Relaxed structures: TaMn2S6

In TaMn2S6, the spins of the Mn atoms were started parallel, alternating in sign from one plane of Mn to the next, or absent. Indices refer to the conventional cell of the ordered crystal (C2/m). On the hexagonal axes of the simpler crystal in which Mn and Ta aren't told apart, (010) is of the type {11-20}. The atoms, the lattice and the sizes of the moments relaxed in each state.

TaMn2S6 (C2/m), spins ferromagnetic, relaxed in r2SCAN+D3(BJ) (VASP):
{"group": "C2/m", "cell": {"a": 12.987, "b": 3.347, "c": 8.058, "beta": 108.32}, "sites": [["Mn", "4i", 0.167, 0.5, 0.3312], ["S", "4i", 0.0237, 0.5, 0.7926], ["S", "4i", 0.1494, 0, 0.5204], ["S", "4i", 0.196, 0, 0.1459], ["Ta", "2a", 0, 0, 0]]}

TaMn2S6 (C2/m), spins ferromagnetic, relaxed in rev-vdW-DF2 (VASP):
{"group": "C2/m", "cell": {"a": 12.855, "b": 3.323, "c": 7.942, "beta": 108.29}, "sites": [["Mn", "4i", 0.1664, 0.5, 0.3299], ["S", "4i", 0.026, 0.5, 0.7891], ["S", "4i", 0.1485, 0, 0.522], ["S", "4i", 0.1985, 0, 0.1434], ["Ta", "2a", 0, 0, 0]]}

TaMn2S6 (C2/m), spins alternating (010) planes, relaxed in r2SCAN+D3(BJ) (VASP):
{"group": "C2/m", "cell": {"a": 12.865, "b": 3.407, "c": 8.168, "beta": 107.47}, "sites": [["Mn", "4i", 0.17, 0.5, 0.3371], ["S", "4i", 0.023, 0.5, 0.797], ["S", "4i", 0.147, 0, 0.5224], ["S", "4i", 0.1942, 0, 0.1447], ["Ta", "2a", 0, 0, 0]]}

TaMn2S6 (C2/m), spins alternating (010) planes, relaxed in rev-vdW-DF2 (VASP):
{"group": "C2/m", "cell": {"a": 12.814, "b": 3.317, "c": 7.902, "beta": 108.03}, "sites": [["Mn", "4i", 0.1641, 0.5, 0.3207], ["S", "4i", 0.0268, 0.5, 0.7878], ["S", "4i", 0.1512, 0, 0.5195], ["S", "4i", 0.1995, 0, 0.1387], ["Ta", "2a", 0, 0, 0]]}

TaMn2S6 (C2/m), no spin, relaxed in r2SCAN+D3(BJ) (VASP):
{"group": "C2/m", "cell": {"a": 12.67, "b": 3.251, "c": 7.67, "beta": 107.89}, "sites": [["Mn", "4i", 0.1544, 0.5, 0.3042], ["S", "4i", 0.0295, 0.5, 0.7802], ["S", "4i", 0.1605, 0, 0.5151], ["S", "4i", 0.2001, 0, 0.1356], ["Ta", "2a", 0, 0, 0]]}

TaMn2S6 (C2/m), no spin, relaxed in rev-vdW-DF2 (VASP):
{"group": "C2/m", "cell": {"a": 12.652, "b": 3.243, "c": 7.621, "beta": 108.0}, "sites": [["Mn", "4i", 0.1535, 0.5, 0.3011], ["S", "4i", 0.0312, 0.5, 0.777], ["S", "4i", 0.1598, 0, 0.5167], ["S", "4i", 0.2022, 0, 0.1334], ["Ta", "2a", 0, 0, 0]]}
